Relaxed structures: Co7NiGe4

In Co7NiGe4, every Co atom was replaced by Ir or Pt. Each began in the structure of Co7NiGe4, and the atoms and the lattice relaxed within its symmetry.

Co7NiGe4 (C2/m), spin-polarized, relaxed in optPBE-vdW (VASP):
{"group": "C2/m", "cell": {"a": 11.806, "b": 3.797, "c": 7.448, "beta": 122.54}, "sites": [["Co", "2a", 0, 0, 0], ["Co", "4i", 0.1039, 0.5, 0.285], ["Co", "4i", 0.1039, 0, 0.7856], ["Co", "4i", 0.2491, 0, 0.2493], ["Ge", "4i", 0.14, 0.5, 0.9954], ["Ge", "4i", 0.1415, 0, 0.4957], ["Ni", "2d", 0, 0.5, 0.5]]}

Ir7NiGe4 (C2/m), relaxed in optPBE-vdW (VASP):
{"group": "C2/m", "cell": {"a": 12.215, "b": 3.933, "c": 8.464, "beta": 120.05}, "sites": [["Ge", "4i", 0.1365, 0, 0.4908], ["Ge", "4i", 0.1515, 0.5, 0.0077], ["Ir", "2a", 0, 0, 0], ["Ir", "4i", 0.0775, 0.5, 0.265], ["Ir", "4i", 0.113, 0, 0.7824], ["Ir", "4i", 0.2496, 0, 0.2997], ["Ni", "2d", 0, 0.5, 0.5]]}

Ir7NiGe4 (C2/m), relaxed in HSE06 (our DFT code):
{"group": "C2/m", "cell": {"a": 12.014, "b": 3.874, "c": 8.287, "beta": 119.99}, "sites": [["Ge", "4i", 0.1377, 0, 0.4916], ["Ge", "4i", 0.1519, 0.5, 0.0087], ["Ir", "2a", 0, 0, 0], ["Ir", "4i", 0.0772, 0.5, 0.2666], ["Ir", "4i", 0.1131, 0, 0.7842], ["Ir", "4i", 0.2492, 0, 0.2966], ["Ni", "2d", 0, 0.5, 0.5]]}

Pt7NiGe4 (C2/m), relaxed in optPBE-vdW (VASP):
{"group": "C2/m", "cell": {"a": 12.324, "b": 3.662, "c": 10.05, "beta": 123.31}, "sites": [["Ge", "4i", 0.1424, 0, 0.5122], ["Ge", "4i", 0.1485, 0.5, 0.004], ["Ni", "2d", 0, 0.5, 0.5], ["Pt", "2a", 0, 0, 0], ["Pt", "4i", 0.1043, 0.5, 0.3115], ["Pt", "4i", 0.1057, 0, 0.7973], ["Pt", "4i", 0.2458, 0.5, 0.7362]]}

Pt7NiGe4 (C2/m), relaxed in HSE06 (our DFT code):
{"group": "C2/m", "cell": {"a": 12.208, "b": 3.611, "c": 9.725, "beta": 123.29}, "sites": [["Ge", "4i", 0.1408, 0, 0.5103], ["Ge", "4i", 0.1499, 0.5, 0.0065], ["Ni", "2d", 0, 0.5, 0.5], ["Pt", "2a", 0, 0, 0], ["Pt", "4i", 0.1045, 0, 0.796], ["Pt", "4i", 0.1049, 0.5, 0.3092], ["Pt", "4i", 0.2452, 0.5, 0.7364]]}

Pt7NiGe4 (C2/m), held on the lattice of Co7NiGe4, relaxed in PBEsol (our DFT code):
{"group": "C2/m", "cell": {"a": 11.422, "b": 3.7, "c": 7.401, "beta": 121.46}, "sites": [["Ge", "4i", 0.1367, 0, 0.4897], ["Ge", "4i", 0.1486, 0.5, 0.9977], ["Ni", "2d", 0, 0.5, 0.5], ["Pt", "2a", 0, 0, 0], ["Pt", "4i", 0.1021, 0.5, 0.2841], ["Pt", "4i", 0.1059, 0, 0.7769], ["Pt", "4i", 0.2437, 0.5, 0.7277]]}

Pt7NiGe4 (C2/m), held on the lattice of Co7NiGe4, relaxed in optPBE-vdW (VASP):
{"group": "C2/m", "cell": {"a": 11.815, "b": 3.8, "c": 7.437, "beta": 122.57}, "sites": [["Ge", "4i", 0.1319, 0, 0.4874], ["Ge", "4i", 0.1418, 0.5, 0.9934], ["Ni", "2d", 0, 0.5, 0.5], ["Pt", "2a", 0, 0, 0], ["Pt", "4i", 0.1097, 0.5, 0.292], ["Pt", "4i", 0.11, 0, 0.7833], ["Pt", "4i", 0.2436, 0.5, 0.7339]]}

Pt7NiGe4 (C2/m), held on the lattice of Co7NiGe4, relaxed in HSE06 (our DFT code) (doubtful: it relaxed to a cell whose proportions differ from the given one's by over 8%):
{"group": "C2/m", "cell": {"a": 12.154, "b": 3.924, "c": 7.212, "beta": 122.35}, "sites": [["Ge", "4i", 0.118, 0, 0.4703], ["Ge", "4i", 0.1283, 0.5, 0.9759], ["Ni", "2d", 0, 0.5, 0.5], ["Pt", "2a", 0, 0, 0], ["Pt", "4i", 0.1199, 0.5, 0.2978], ["Pt", "4i", 0.1233, 0, 0.7983], ["Pt", "4i", 0.2441, 0.5, 0.7374]]}
